Relaxed structures: Ti2RuCoSi2

Films of Ti2RuCoSi2 were cut with (010) or (100) faces. Each has the bulk's composition, and bare surfaces. Indices refer to the conventional cell of the ordered crystal (Pmn21). The in-plane lattice was held at the bulk's, and all atoms relaxed.

The (010) surface of Ti2RuCoSi2 (Pmn21), 12.2 Å film, relaxed in r2SCAN:
24
Lattice="7.0126 0 0 0 3.8149 0 0 0 24.7673" pbc="T T F"
Si 4.233 0 6.375
Ru 3.003 1.907 6.937
Ti 5.465 1.907 7.79
Ti 1.407 0 8.09
Co 3.916 0 8.706
Si 2.762 1.907 9.273
Si 6.154 0 9.379
Co 0.459 1.907 9.759
Ti 4.877 1.907 10.802
Ti 2.298 0 10.997
Ru 6.607 0 11.706
Si 0.896 1.907 12.114
Si 4.402 0 12.653
Ru 3.101 1.907 13.062
Ti 5.804 1.907 13.771
Ti 1.371 0 13.966
Co 3.965 0 15.008
Si 2.648 1.907 15.388
Si 6.268 0 15.494
Co 0.409 1.907 16.062
Ti 4.913 1.907 16.677
Ti 1.959 0 16.977
Ru 6.509 0 17.83
Si 0.726 1.907 18.393

The (010) surface of Ti2RuCoSi2 (Pmn21), 12.2 Å film, relaxed in PBEsol:
24
Lattice="7.0074 0 0 0 3.7931 0 0 0 24.7673" pbc="T T F"
Si 4.223 0 6.414
Ru 2.974 1.897 6.98
Ti 5.471 1.897 7.803
Ti 1.397 0 8.127
Co 3.913 0 8.732
Si 2.757 1.897 9.309
Si 6.137 0 9.393
Co 0.457 1.897 9.765
Ti 4.871 1.897 10.806
Ti 2.315 0 11.018
Ru 6.617 0 11.708
Si 0.913 1.897 12.122
Si 4.417 0 12.646
Ru 3.114 1.897 13.059
Ti 5.819 1.897 13.75
Ti 1.367 0 13.961
Co 3.96 0 15.002
Si 2.634 1.897 15.375
Si 6.26 0 15.459
Co 0.409 1.897 16.035
Ti 4.901 1.897 16.64
Ti 1.968 0 16.964
Ru 6.477 0 17.787
Si 0.719 1.897 18.353

The (010) surface of Ti2RuCoSi2 (Pmn21), 12.2 Å film, relaxed in r2SCAN+rVV10:
24
Lattice="6.9997 0 0 0 3.8076 0 0 0 24.7673" pbc="T T F"
Si 4.227 0 6.388
Ru 2.989 1.904 6.948
Ti 5.466 1.904 7.796
Ti 1.4 0 8.095
Co 3.906 0 8.715
Si 2.755 1.904 9.282
Si 6.142 0 9.385
Co 0.459 1.904 9.77
Ti 4.868 1.904 10.803
Ti 2.294 0 11.001
Ru 6.597 0 11.709
Si 0.896 1.904 12.117
Si 4.396 0 12.65
Ru 3.097 1.904 13.058
Ti 5.794 1.904 13.767
Ti 1.368 0 13.964
Co 3.959 0 14.997
Si 2.642 1.904 15.382
Si 6.255 0 15.486
Co 0.407 1.904 16.053
Ti 4.9 1.904 16.673
Ti 1.966 0 16.972
Ru 6.488 0 17.82
Si 0.727 1.904 18.379
